Monoclinic NaLi7O4 from first principles

The starting structure is that of Li2O (Fm-3m), with 1/8 of the Li replaced by Na in one ordered arrangement.

PBEsol: plane-wave DFT (Quantum ESPRESSO), gave the structure
HSE06@PBE: hybrid DFT (GPAW), at the PBEsol geometry
SevenNet-l3i5+D3(BJ): machine-learned potential, relaxed for itself

Band gap (eV): PBEsol gives 4.31, HSE06@PBE gives 6.04
Formation energy (eV/atom): PBEsol gives −1.737, SevenNet-l3i5+D3(BJ) gives −1.840
Volume per atom (Å³): PBEsol gives 8.89, SevenNet-l3i5+D3(BJ) gives 8.63
Bulk modulus (GPa): SevenNet-l3i5+D3(BJ) gives 71
Harmonic-mean electron mass (m_e): PBEsol gives 0.655

In PBEsol the gap is direct; the valence edge is mainly O p; the conduction edge is mainly Li s and O s.

At 0 K, SevenNet-l3i5+D3(BJ) finds no imaginary vibration at the zone centre.

data_NaLi7O4
_symmetry_space_group_name_H-M 'Cm'
_symmetry_Int_Tables_number 8
_cell_length_a 11.345
_cell_length_b 3.298
_cell_length_c 5.797
_cell_angle_alpha 90
_cell_angle_beta 100.33
_cell_angle_gamma 90
loop_
_atom_site_label
_atom_site_fract_x
_atom_site_fract_y
_atom_site_fract_z
Li1 0.6868 0 0.5557
Li2 0.5673 0 0.1961
Li3 0.1821 0 0.0693
Li4 0.0669 0 0.6789
Li5 0.9455 0 0.3063
Li6 0.7918 0 0.9411
Li7 0.3155 0 0.4179
O1 0.0147 0 0.0292
O2 0.5039 0 0.4854
O3 0.2372 0 0.7509
O4 0.754 0 0.2523
Na1 0.4341 0 0.8168

Computing times, on virtual CPUs of a shared server
Method | k-points | One run
PBEsol (Quantum ESPRESSO) | 8×8×4 | 4.2 min on 8 CPUs
revTPSS (VASP) | 8×8×4 | not given
HSE06@PBE (GPAW) | 4×4×2 | not given
SevenNet-l3i5+D3(BJ) | n/a | 1.5 s on 1 CPU
One run is the wall time to compute the 12-atom cell from scratch, at fixed geometry with those k-points, plus any analysis of its bands, orbitals and charges, which differs between methods.